Relaxed structures from a DFT study of Pt on Si's site in Si (Fd-3m); neutral

They can include metastable forms, forms that only their symmetry keeps from distorting, and reference structures, such as a clean host or a free molecule. Many lattices were held, and may come from another functional.

A supercell with the defect (1 Pt and 63 Si atoms), relaxed in r2SCAN:
64
Lattice="0 0 10.8796 0 -10.8796 0 10.8796 0 0" pbc="T T T"
Pt 0.68 -10.2 0.684
Si 6.12 -10.2 0.683
Si 3.395 -7.485 0.685
Si 8.845 -7.485 0.681
Si 0.68 -4.76 0.683
Si 6.12 -4.76 0.683
Si 3.395 -2.035 0.681
Si 8.845 -2.035 0.685
Si 4.758 -8.842 2.041
Si 10.207 -8.847 2.036
Si 2.038 -6.122 2.041
Si 7.479 -6.119 2.045
Si 4.761 -3.401 2.045
Si 10.202 -3.398 2.041
Si 2.033 -0.673 2.036
Si 7.481 -0.678 2.041
Si 3.395 -10.197 3.398
Si 8.845 -10.202 3.398
Si 0.682 -7.485 3.398
Si 6.12 -7.482 3.401
Si 3.398 -4.76 3.401
Si 8.842 -4.76 3.401
Si 0.678 -2.035 3.398
Si 6.12 -2.038 3.401
Si 2.038 -8.842 4.761
Si 7.479 -8.837 4.764
Si 4.759 -6.121 4.762
Si 10.197 -6.119 4.764
Si 2.043 -3.401 4.764
Si 7.481 -3.399 4.762
Si 4.761 -0.682 4.764
Si 10.202 -0.678 4.761
Si 0.68 -10.2 6.123
Si 6.12 -10.2 6.123
Si 3.398 -7.482 6.123
Si 8.842 -7.482 6.123
Si 0.68 -4.76 6.123
Si 6.12 -4.76 6.123
Si 3.398 -2.038 6.123
Si 8.842 -2.038 6.123
Si 4.761 -8.837 7.482
Si 10.202 -8.842 7.484
Si 2.043 -6.119 7.482
Si 7.481 -6.121 7.484
Si 4.759 -3.399 7.484
Si 10.197 -3.4 7.482
Si 2.038 -0.678 7.484
Si 7.479 -0.682 7.482
Si 3.395 -10.202 8.848
Si 8.845 -10.197 8.848
Si 0.678 -7.485 8.848
Si 6.12 -7.482 8.845
Si 3.398 -4.76 8.845
Si 8.842 -4.76 8.845
Si 0.682 -2.035 8.848
Si 6.12 -2.038 8.845
Si 2.032 -8.848 10.211
Si 7.481 -8.842 10.205
Si 4.761 -6.119 10.2
Si 10.202 -6.121 10.205
Si 2.038 -3.398 10.205
Si 7.479 -3.4 10.2
Si 4.758 -0.678 10.205
Si 10.208 -0.672 10.211

A supercell with the defect (1 Pt and 215 Si atoms), relaxed in r2SCAN:
216
Lattice="0 0 16.3194 0 -16.3194 0 16.3194 0 0" pbc="T T T"
Si 6.122 -15.647 0.672
Si 11.565 -15.636 0.684
Si 3.351 -12.975 0.688
Si 8.841 -12.921 0.68
Si 14.234 -12.874 0.719
Si 0.676 -10.205 0.683
Si 6.103 -10.219 0.682
Si 11.536 -10.176 0.686
Si 3.401 -7.485 0.677
Si 8.834 -7.474 0.681
Si 14.281 -7.481 0.68
Si 0.688 -4.762 0.672
Si 6.129 -4.769 0.672
Si 11.579 -4.743 0.682
Si 3.429 -2.069 0.65
Si 8.845 -2.041 0.677
Si 14.335 -1.992 0.688
Pt 0.578 -15.539 0.781
Si 2.032 -0.673 1.886
Si 4.761 -14.285 2.034
Si 10.201 -14.276 2.044
Si 2.018 -11.577 2.046
Si 7.477 -11.562 2.04
Si 4.754 -8.847 2.04
Si 10.184 -8.824 2.044
Si 15.636 -8.841 2.044
Si 2.04 -6.123 2.036
Si 7.479 -6.119 2.038
Si 12.922 -6.117 2.04
Si 4.775 -3.415 2.031
Si 10.207 -3.394 2.04
Si 15.645 -3.402 2.034
Si 7.483 -0.68 2.036
Si 12.937 -0.658 2.046
Si 15.545 -14.184 2.136
Si 12.88 -11.52 2.055
Si 3.351 -15.632 3.344
Si 0.672 -1.992 3.344
Si 8.841 -15.639 3.398
Si 14.234 -15.601 3.446
Si 0.642 -12.873 3.446
Si 6.117 -12.922 3.397
Si 11.547 -12.909 3.411
Si 3.39 -10.21 3.394
Si 8.831 -10.195 3.401
Si 14.269 -10.187 3.411
Si 0.68 -7.481 3.398
Si 6.116 -7.48 3.395
Si 11.555 -7.471 3.401
Si 3.399 -4.756 3.389
Si 8.84 -4.756 3.395
Si 14.282 -4.757 3.398
Si 6.116 -2.039 3.389
Si 11.571 -2.03 3.394
Si 2.018 -14.274 4.742
Si 2.039 -3.372 4.727
Si 4.732 -0.679 4.727
Si 15.633 -0.658 4.742
Si 7.477 -14.279 4.757
Si 12.88 -14.265 4.8
Si 4.753 -11.563 4.756
Si 10.187 -11.553 4.767
Si 15.625 -11.519 4.8
Si 2.035 -8.844 4.759
Si 7.472 -8.837 4.761
Si 12.913 -8.827 4.767
Si 4.756 -6.118 4.755
Si 10.197 -6.112 4.761
Si 15.64 -6.117 4.757
Si 7.478 -3.396 4.755
Si 12.923 -3.394 4.756
Si 10.204 -0.675 4.759
Si 0.676 -15.636 6.115
Si 6.103 -15.638 6.1
Si 11.535 -15.633 6.144
Si 3.391 -12.926 6.109
Si 8.831 -12.919 6.125
Si 14.269 -12.908 6.133
Si 0.674 -10.175 6.144
Si 6.113 -10.201 6.118
Si 11.556 -10.196 6.123
Si 3.398 -7.482 6.113
Si 8.838 -7.478 6.118
Si 14.279 -7.471 6.125
Si 6.12 -4.76 6.112
Si 11.561 -4.753 6.118
Si 0.678 -4.743 6.1
Si 3.395 -2.035 6.108
Si 8.842 -2.038 6.113
Si 14.285 -2.031 6.109
Si 4.754 -14.279 7.473
Si 10.184 -14.275 7.496
Si 15.636 -14.276 7.479
Si 2.035 -11.56 7.476
Si 7.472 -11.559 7.482
Si 12.913 -11.553 7.493
Si 4.755 -8.841 7.479
Si 10.197 -8.837 7.483
Si 15.636 -8.823 7.496
Si 2.039 -6.115 7.468
Si 7.479 -6.119 7.478
Si 12.919 -6.112 7.483
Si 4.759 -3.399 7.468
Si 10.201 -3.395 7.479
Si 15.639 -3.394 7.473
Si 2.037 -0.677 7.473
Si 7.475 -0.68 7.468
Si 12.92 -0.675 7.476
Si 3.401 -15.643 8.834
Si 8.834 -15.639 8.845
Si 14.281 -15.639 8.839
Si 0.68 -12.921 8.839
Si 6.116 -12.924 8.839
Si 11.555 -12.918 8.848
Si 3.398 -10.206 8.838
Si 8.838 -10.201 8.841
Si 14.279 -10.195 8.848
Si 0.679 -7.474 8.845
Si 6.12 -7.483 8.836
Si 11.561 -7.478 8.841
Si 3.403 -4.764 8.828
Si 8.843 -4.76 8.836
Si 14.284 -4.756 8.839
Si 0.683 -2.041 8.835
Si 6.124 -2.043 8.828
Si 11.566 -2.038 8.838
Si 2.04 -14.283 10.196
Si 7.479 -14.281 10.2
Si 12.922 -14.279 10.202
Si 4.756 -11.564 10.201
Si 10.197 -11.558 10.207
Si 15.64 -11.562 10.202
Si 2.039 -8.852 10.204
Si 7.479 -8.842 10.201
Si 12.919 -8.837 10.207
Si 4.761 -6.125 10.195
Si 10.202 -6.119 10.201
Si 15.641 -6.12 10.2
Si 2.044 -3.407 10.188
Si 7.484 -3.401 10.195
Si 12.924 -3.396 10.202
Si 4.767 -0.684 10.188
Si 10.212 -0.679 10.204
Si 15.643 -0.68 10.196
Si 6.129 -15.648 11.55
Si 0.688 -4.77 11.55
Si 3.414 -2.054 11.539
Si 0.688 -15.647 11.557
Si 11.579 -15.638 11.576
Si 3.399 -12.931 11.563
Si 8.84 -12.924 11.564
Si 14.282 -12.922 11.562
Si 0.678 -10.219 11.576
Si 6.12 -10.207 11.559
Si 11.561 -10.201 11.566
Si 3.403 -7.491 11.555
Si 8.843 -7.483 11.559
Si 14.284 -7.48 11.564
Si 6.127 -4.767 11.553
Si 11.567 -4.76 11.559
Si 8.851 -2.043 11.556
Si 14.291 -2.039 11.564
Si 4.775 -14.288 12.904
Si 10.207 -14.279 12.926
Si 15.645 -14.285 12.918
Si 2.039 -11.593 12.947
Si 7.478 -11.564 12.924
Si 12.923 -11.563 12.926
Si 4.759 -8.851 12.92
Si 10.201 -8.841 12.924
Si 15.639 -8.847 12.926
Si 2.044 -6.132 12.912
Si 7.484 -6.124 12.919
Si 12.924 -6.118 12.924
Si 4.768 -3.408 12.911
Si 10.211 -3.399 12.92
Si 15.648 -3.416 12.904
Si 2.059 -0.699 12.895
Si 7.491 -0.684 12.912
Si 12.953 -0.679 12.948
Si 0.71 -2.07 14.249
Si 3.429 -15.669 14.25
Si 8.845 -15.642 14.279
Si 14.335 -15.632 14.328
Si 0.672 -12.975 14.328
Si 6.116 -12.931 14.28
Si 11.571 -12.925 14.289
Si 3.395 -10.212 14.285
Si 8.842 -10.206 14.281
Si 14.286 -10.21 14.289
Si 0.683 -7.485 14.278
Si 6.124 -7.491 14.276
Si 11.566 -7.481 14.282
Si 3.414 -4.781 14.265
Si 8.851 -4.764 14.276
Si 14.291 -4.756 14.28
Si 6.14 -2.054 14.266
Si 11.572 -2.035 14.285
Si 2.032 -14.434 15.647
Si 7.483 -14.283 15.639
Si 4.732 -11.593 15.64
Si 10.204 -11.56 15.644
Si 7.475 -8.852 15.64
Si 2.037 -8.846 15.642
Si 12.92 -8.844 15.644
Si 4.767 -6.132 15.636
Si 10.212 -6.115 15.64
Si 15.643 -6.123 15.639
Si 2.059 -3.425 15.62
Si 7.491 -3.407 15.636
Si 12.953 -3.372 15.641
Si 4.784 -0.699 15.62
Si 10.206 -0.677 15.643
Si 15.794 -0.674 15.646
Si 12.937 -14.274 15.662
Si 15.634 -11.577 15.662

A supercell with the defect (1 Pt and 63 Si atoms), relaxed in HSE06 with r2SCAN's correction to the forces for the k-mesh:
64
Lattice="0 0 10.8634 0 -10.8634 0 10.8634 0 0" pbc="T T T"
Pt 0.75 -10.396 0.472
Si 8.863 -7.531 0.616
Si 6.108 -10.178 0.685
Si 3.48 -7.406 0.698
Si 6.121 -4.779 0.678
Si 0.68 -4.745 0.686
Si 8.701 -2.118 0.691
Si 3.404 -2.002 0.7
Si 10.26 -9.035 1.827
Si 2.051 -6.104 2.036
Si 7.518 -6.135 2.029
Si 10.194 -3.359 2.026
Si 4.789 -8.803 2.061
Si 4.75 -3.409 2.055
Si 7.414 -0.711 2.056
Si 2.122 -0.539 2.098
Si 8.864 -10.247 3.332
Si 0.716 -7.584 3.28
Si 6.153 -7.459 3.404
Si 3.387 -4.751 3.416
Si 8.861 -4.753 3.382
Si 6.086 -2.056 3.436
Si 0.716 -1.983 3.354
Si 3.482 -10.166 3.46
Si 7.518 -8.835 4.728
Si 10.211 -6.16 4.703
Si 2.051 -8.828 4.759
Si 4.763 -6.106 4.758
Si 2.03 -3.37 4.755
Si 7.483 -3.409 4.757
Si 4.755 -0.69 4.807
Si 10.205 -0.688 4.752
Si 0.68 -10.177 6.118
Si 6.121 -10.185 6.085
Si 8.861 -7.481 6.109
Si 3.387 -7.447 6.112
Si 0.685 -4.758 6.106
Si 6.113 -4.747 6.117
Si 3.359 -2.019 6.149
Si 8.833 -2.038 6.104
Si 7.422 -0.696 7.422
Si 4.749 -8.809 7.455
Si 10.193 -8.836 7.503
Si 2.03 -6.108 7.494
Si 7.483 -6.107 7.454
Si 4.727 -3.393 7.471
Si 10.184 -3.355 7.508
Si 2.009 -0.647 7.526
Si 8.699 -10.171 8.744
Si 6.085 -7.427 8.807
Si 8.833 -4.759 8.825
Si 3.359 -4.714 8.845
Si 6.097 -2.048 8.815
Si 3.403 -10.164 8.862
Si 0.715 -7.51 8.88
Si 0.617 -1.921 8.942
Si 7.414 -8.807 10.152
Si 4.754 -6.058 10.174
Si 10.204 -6.111 10.176
Si 7.423 -3.441 10.168
Si 2.009 -3.337 10.217
Si 4.765 -0.675 10.188
Si 2.117 -8.768 10.326
Si 9.818 -0.582 10.278

A supercell with the defect (1 Pt and 63 Si atoms), relaxed in HSE06 with r2SCAN's correction to the forces for the k-mesh:
64
Lattice="0 0 10.8634 0 -10.8634 0 10.8634 0 0" pbc="T T T"
Pt 0.68 -10.185 0.678
Si 6.112 -10.185 0.678
Si 3.391 -7.474 0.682
Si 8.832 -7.474 0.674
Si 0.68 -4.754 0.678
Si 6.112 -4.754 0.678
Si 3.391 -2.034 0.674
Si 8.832 -2.034 0.682
Si 4.751 -8.827 2.036
Si 10.188 -8.83 2.034
Si 2.034 -6.11 2.036
Si 7.467 -6.109 2.041
Si 4.752 -3.394 2.041
Si 10.185 -3.393 2.036
Si 2.032 -0.674 2.034
Si 7.468 -0.676 2.036
Si 3.391 -10.181 3.389
Si 8.832 -10.19 3.389
Si 0.684 -7.474 3.389
Si 6.112 -7.471 3.392
Si 3.394 -4.754 3.392
Si 8.829 -4.754 3.392
Si 0.676 -2.034 3.389
Si 6.112 -2.036 3.392
Si 2.034 -8.827 4.753
Si 7.467 -8.823 4.754
Si 4.751 -6.11 4.753
Si 10.181 -6.109 4.754
Si 2.039 -3.394 4.754
Si 7.468 -3.393 4.753
Si 4.752 -0.681 4.754
Si 10.185 -0.676 4.753
Si 0.68 -10.185 6.11
Si 6.112 -10.185 6.11
Si 3.394 -7.471 6.11
Si 8.829 -7.471 6.11
Si 0.68 -4.754 6.11
Si 6.112 -4.754 6.11
Si 3.394 -2.036 6.11
Si 8.829 -2.036 6.11
Si 4.752 -8.823 7.469
Si 10.185 -8.827 7.47
Si 2.039 -6.109 7.469
Si 7.468 -6.11 7.47
Si 4.751 -3.393 7.47
Si 10.181 -3.394 7.469
Si 2.034 -0.676 7.47
Si 7.467 -0.681 7.469
Si 3.391 -10.19 8.83
Si 8.832 -10.181 8.83
Si 0.676 -7.474 8.83
Si 6.112 -7.471 8.827
Si 3.394 -4.754 8.827
Si 8.829 -4.754 8.827
Si 0.684 -2.034 8.83
Si 6.112 -2.036 8.827
Si 2.032 -8.83 10.19
Si 7.468 -8.827 10.187
Si 4.752 -6.109 10.183
Si 10.185 -6.11 10.187
Si 2.034 -3.393 10.187
Si 7.467 -3.394 10.183
Si 4.751 -0.676 10.187
Si 10.188 -0.674 10.19

A supercell with the defect (1 Pt and 63 Si atoms), relaxed in PBEsol with r2SCAN's correction to the forces for the k-mesh:
64
Lattice="0 0 10.8716 0 -10.8716 0 10.8716 0 0" pbc="T T T"
Pt 0.881 -10.399 0.563
Si 3.361 -7.507 0.647
Si 8.866 -2.002 0.645
Si 6.11 -10.186 0.679
Si 8.967 -7.608 0.651
Si 0.673 -4.75 0.679
Si 6.119 -4.76 0.679
Si 3.245 -1.886 0.746
Si 10.428 -9.068 1.965
Si 4.729 -8.84 2.032
Si 7.531 -6.171 2.007
Si 2.044 -6.12 2.019
Si 10.2 -3.369 2.032
Si 4.699 -3.341 2.025
Si 7.48 -0.685 2.018
Si 1.905 -0.543 2.397
Si 8.899 -10.247 3.363
Si 0.735 -7.54 3.364
Si 6.123 -7.485 3.367
Si 3.396 -4.756 3.383
Si 8.844 -4.764 3.366
Si 6.115 -2.037 3.382
Si 3.468 -10.165 3.524
Si 0.654 -2.108 3.523
Si 7.507 -8.842 4.707
Si 4.772 -6.105 4.735
Si 10.201 -6.147 4.707
Si 7.464 -3.413 4.734
Si 2.068 -8.803 4.823
Si 2.059 -3.436 4.796
Si 4.795 -0.7 4.796
Si 10.163 -0.709 4.822
Si 0.674 -10.186 6.123
Si 6.142 -10.186 6.093
Si 8.831 -7.472 6.082
Si 3.425 -7.423 6.147
Si 0.674 -4.784 6.093
Si 6.108 -4.748 6.114
Si 8.782 -2.066 6.146
Si 3.406 -2.046 6.134
Si 4.784 -8.814 7.472
Si 10.175 -8.817 7.454
Si 2.053 -6.051 7.472
Si 7.472 -6.114 7.461
Si 4.754 -3.396 7.502
Si 10.172 -3.427 7.47
Si 2.033 -0.674 7.47
Si 7.408 -0.695 7.471
Si 3.372 -10.164 8.817
Si 8.77 -10.187 8.753
Si 6.122 -7.454 8.844
Si 0.674 -7.413 8.755
Si 8.813 -4.764 8.844
Si 0.651 -2.015 8.814
Si 3.378 -4.71 8.878
Si 6.069 -2.019 8.878
Si 1.939 -8.774 10.113
Si 10.132 -0.582 10.107
Si 7.477 -8.839 10.184
Si 4.74 -6.108 10.197
Si 10.198 -6.118 10.184
Si 7.467 -3.381 10.197
Si 2 -3.332 10.223
Si 4.691 -0.641 10.223

A supercell with the defect (1 Pt and 63 Si atoms), relaxed in PBEsol with r2SCAN's correction to the forces for the k-mesh:
64
Lattice="0 0 10.8716 0 -10.8716 0 10.8716 0 0" pbc="T T T"
Pt 0.68 -10.193 0.679
Si 6.116 -10.193 0.679
Si 3.392 -7.481 0.679
Si 8.84 -7.481 0.678
Si 0.68 -4.757 0.679
Si 6.116 -4.757 0.679
Si 3.392 -2.033 0.678
Si 8.84 -2.033 0.679
Si 4.753 -8.835 2.037
Si 10.204 -8.846 2.026
Si 2.035 -6.117 2.037
Si 7.473 -6.114 2.042
Si 4.756 -3.397 2.042
Si 10.194 -3.394 2.037
Si 2.024 -0.665 2.026
Si 7.476 -0.676 2.037
Si 3.392 -10.192 3.39
Si 8.84 -10.194 3.39
Si 0.681 -7.481 3.39
Si 6.116 -7.477 3.394
Si 3.396 -4.757 3.394
Si 8.836 -4.757 3.394
Si 0.679 -2.033 3.39
Si 6.116 -2.037 3.394
Si 2.035 -8.835 4.755
Si 7.473 -8.83 4.758
Si 4.754 -6.115 4.756
Si 10.189 -6.114 4.758
Si 2.04 -3.397 4.758
Si 7.474 -3.395 4.756
Si 4.756 -0.681 4.758
Si 10.194 -0.676 4.755
Si 0.68 -10.193 6.114
Si 6.116 -10.193 6.114
Si 3.396 -7.477 6.114
Si 8.836 -7.477 6.114
Si 0.68 -4.757 6.114
Si 6.116 -4.757 6.114
Si 3.396 -2.037 6.114
Si 8.836 -2.037 6.114
Si 4.756 -8.83 7.475
Si 10.194 -8.835 7.478
Si 2.04 -6.114 7.475
Si 7.474 -6.115 7.476
Si 4.754 -3.395 7.476
Si 10.189 -3.397 7.475
Si 2.035 -0.676 7.478
Si 7.473 -0.681 7.475
Si 3.392 -10.194 8.839
Si 8.84 -10.192 8.839
Si 0.679 -7.481 8.839
Si 6.116 -7.477 8.835
Si 3.396 -4.757 8.835
Si 8.836 -4.757 8.835
Si 0.681 -2.033 8.839
Si 6.116 -2.037 8.835
Si 2.024 -8.846 10.206
Si 7.476 -8.835 10.196
Si 4.756 -6.114 10.191
Si 10.194 -6.117 10.196
Si 2.035 -3.394 10.196
Si 7.473 -3.397 10.191
Si 4.753 -0.676 10.196
Si 10.204 -0.665 10.206
